Triclinic Ag2Pd2AuSn from first principles

Ag2Pd2AuSn was derived from Au5Sn (R32) by replacing 80% of the Au by Ag in an ordered pattern, then replacing 50% of the Ag by Pd in an ordered pattern.

Method
Structure relaxed by r2SCAN in our DFT code. Relaxed separately: the hybrid HSE06 (our DFT code) and PBEsol (our DFT code).

Computing times, on virtual CPUs of a shared AMD EPYC server
Method | k-points | One run
r2SCAN (our DFT code) | 8×8×8 | 2.6 min on 2 CPUs
r2SCAN (VASP) | 8×8×8 | not given
PBEsol (our DFT code) | 8×8×8 | 2.1 min on 1 CPU
MS-B86bl (VASP) | 8×8×8 | not given
r2SCAN+SOC (our DFT code) | 8×8×8 | 2.7 min on 4 CPUs
HSE06 (our DFT code) | 7×7×7 | 1.7 min on 6 CPUs
One run is the wall time to compute the 6-atom cell from scratch, at fixed geometry with those k-points, plus any analysis of its bands, orbitals and charges, which differs between methods.

HSE06 tends to make a metal's bands too wide and its moments too large, so a GGA is often nearer to measurement. The density of states is a broadened average over interpolated bands, and can be 20% or more from the value at the Fermi level itself.

Structure
The crystal is triclinic (P1). Its primitive cell in JSON:
{"lattice_angstrom": [[-5.561, 0.1959, 0.0516], [-3.2306, -2.2986, 3.71], [-3.4068, 2.6546, 3.7943]], "species": ["Sn", "Pd", "Pd", "Ag", "Ag", "Au"], "fractional": [[0.4823, 0.5082, 0.5096], [0.1596, 0.1699, 0.1694], [0.3452, 0.9955, 0.6625], [0.8241, 0.8425, 0.8333], [0.6787, 0.3238, 0.0014], [0.0101, 0.6602, 0.3239]]}

Stability
At 0 K, r2SCAN finds no imaginary vibration at the zone centre. Its r2SCAN energy of mixing from Ag4AuSn and Pd4AuSn in the C2 structure is −32 meV/atom.

Properties
Formation energy (eV/atom): r2SCAN gives −0.208, HSE06 gives −0.290, PBEsol gives −0.231
Volume per atom (Å³): r2SCAN gives 17.06, HSE06 gives 17.16, PBEsol gives 16.57
Bulk modulus (GPa): PBEsol gives 148
Density of states within 0.4 eV of E_F (states/eV per atom): r2SCAN gives 0.31, HSE06 gives 0.27, PBEsol gives 0.33
Shear modulus (GPa): PBEsol gives 37
Debye temperature from elasticity (K): PBEsol gives 228

It has no band gap in r2SCAN. It has none in HSE06 either.